Computed properties of Mg2Hg2S3Se (Cmm2)

This crystal was modelled from Mg2Cd2S3Se (Amm2; itself made from CdS by substitution) by rearranging the S and Se atoms into a pattern of space group Cmm2, then replacing Cd by Hg.

Structure relaxed by PBEsol in the program VASP. Relaxed separately: the hybrid HSE06 (VASP) and the machine-learned potential MACE-MPA-0.

Computing times, on virtual CPUs of a shared Intel Xeon server
Method | k-points | One run
PBEsol (VASP) | 5×5×5 | not given
r2SCAN (GPAW) | 5×5×5 | 3.4 min on 6 CPUs
B1WC (VASP) | 3×3×3 | not given
HSE06 (VASP) | 3×3×3 | not given
MACE-MPA-0 | n/a | under 1 s on 1 CPU
One run is the wall time to compute the 8-atom cell from scratch, at fixed geometry with those k-points, plus any analysis of its bands, orbitals and charges, which differs between methods. Semilocal runs correct the energies, forces and stresses of B1WC (VASP) and HSE06 (VASP) for a coarse k-mesh, and a single run's time leaves them out.

Spin-orbit coupling is left out of the properties listed below, though the crystal holds Hg. The formation energy's elemental references include the S8 molecule. The HSE06 k-mesh is coarse, which can put its gap about 0.05 eV off.

The crystal is orthorhombic (Cmm2). Its primitive cell in fractional coordinates:
a, b, c = 5.885, 5.885, 5.72 Å; α, β, γ = 90°, 90°, 90.16°
Mg 0.9986 0.5014 0.5139
Mg 0.5181 0.9819 0.5139
S 0.2584 0.7416 0.7416
S 0.7584 0.2416 0.7416
S 0.7584 0.7416 0.2675
Se 0.2584 0.2416 0.276
Hg 0.0058 0.9891 0
Hg 0.5109 0.4942 0

At 0 K, PBEsol finds a vibration that is very soft or unstable, though PBEsol in the program GPAW finds no imaginary vibration at the zone centre.

Band gap (eV): PBEsol gives 0.88, HSE06 gives 1.86
Formation energy (eV/atom): PBEsol gives −0.761, HSE06 gives −0.867, MACE-MPA-0 gives −0.753
Volume per atom (Å³): PBEsol gives 24.76, HSE06 gives 25.10, MACE-MPA-0 gives 26.10
Bulk modulus (GPa): PBEsol gives 56, MACE-MPA-0 gives 48
Harmonic-mean electron mass (m_e): PBEsol gives 0.124, HSE06 gives 0.172

In PBEsol the gap is direct; the valence edge is mainly S p and Se p; the conduction edge is mainly Hg s and S s. GAM in the program VASP disagrees on the formation energy, giving −0.482 eV/atom.